Relaxed structures: HfSnS4

Biaxial strain was applied to HfSnS4 in the (010) plane. Positive strain is tensile. Indices refer to the conventional cell of the ordered crystal (Imma). On the cubic axes of the simpler crystal in which Sn and Hf aren't told apart, (010) is of the type {110}. The atoms and the rest of the lattice relaxed, so that the only stress is the imposed one.

HfSnS4 (Imma), -0.75% biaxial strain in the (010) plane, relaxed in PBE (Quantum ESPRESSO):
{"group": "Imma", "cell": {"a": 7.28, "b": 7.47, "c": 10.55}, "sites": [["Hf", "4c", 0.25, 0.25, 0.25], ["S", "8h", 0, 0.0109, 0.2494], ["S", "8i", 0.246, 0.25, 0.4963], ["Sn", "4b", 0, 0, 0.5]]}

HfSnS4 (Imma), -1.5% biaxial strain in the (010) plane, relaxed in PBE (Quantum ESPRESSO):
{"group": "Imma", "cell": {"a": 7.225, "b": 7.502, "c": 10.47}, "sites": [["Hf", "4c", 0.25, 0.25, 0.25], ["S", "8h", 0, 0.0109, 0.2483], ["S", "8i", 0.247, 0.25, 0.4976], ["Sn", "4b", 0, 0, 0.5]]}

HfSnS4 (Imma), -2.25% biaxial strain in the (010) plane, relaxed in PBE (Quantum ESPRESSO):
{"group": "Imma", "cell": {"a": 7.17, "b": 7.536, "c": 10.391}, "sites": [["Hf", "4d", 0.25, 0.25, 0.75], ["S", "8h", 0, 0.011, 0.7529], ["S", "8i", 0.248, 0.25, 0.5011], ["Sn", "4b", 0, 0, 0.5]]}

HfSnS4 (Imma), -2.25% biaxial strain in the (010) plane, other dimensions held, relaxed in PBE (Quantum ESPRESSO):
{"group": "Imma", "cell": {"a": 7.17, "b": 7.441, "c": 10.391}, "sites": [["Hf", "4c", 0.25, 0.25, 0.25], ["S", "8h", 0, 0.0084, 0.2471], ["S", "8i", 0.2492, 0.25, 0.4988], ["Sn", "4b", 0, 0, 0.5]]}
